Relaxed structures: LaYV2O6

In LaYV2O6, the spins of the V atoms were started parallel, alternating in sign from one plane of V to the next, or absent. The atoms, the lattice and the sizes of the moments relaxed in each state.

LaYV2O6 (P-3m1), spins ferromagnetic, unstable to distortion according to a learned potential, relaxed in PBEsol:
{"group": "P-3m1", "cell": {"a": 3.515, "c": 12.112}, "sites": [["La", "1b", 0, 0, 0.5], ["O", "2c", 0, 0, 0.241], ["O", "2d", "1/3", "2/3", 0.082], ["O", "2d", "1/3", "2/3", 0.4029], ["V", "2d", "1/3", "2/3", 0.242], ["Y", "1a", 0, 0, 0]]}

LaYV2O6 (started in P-3m1), spins alternating (0001) planes, relaxed in PBEsol:
{"group": "P3m1", "cell": {"a": 3.515, "c": 12.105}, "sites": [["La", "1a", 0, 0, 0.5001], ["O", "1a", 0, 0, 0.2409], ["O", "1a", 0, 0, 0.759], ["O", "1b", "1/3", "2/3", 0.082], ["O", "1b", "1/3", "2/3", 0.403], ["O", "1c", "2/3", "1/3", 0.597], ["O", "1c", "2/3", "1/3", 0.918], ["V", "1b", "1/3", "2/3", 0.242], ["V", "1c", "2/3", "1/3", 0.7581], ["Y", "1a", 0, 0, 0.0001]]}

LaYV2O6 (P-3m1), no spin, relaxed in PBEsol:
{"group": "P-3m1", "cell": {"a": 3.536, "c": 11.831}, "sites": [["La", "1b", 0, 0, 0.5], ["O", "2c", 0, 0, 0.2398], ["O", "2d", "1/3", "2/3", 0.0809], ["O", "2d", "1/3", "2/3", 0.4031], ["V", "2d", "1/3", "2/3", 0.2411], ["Y", "1a", 0, 0, 0]]}
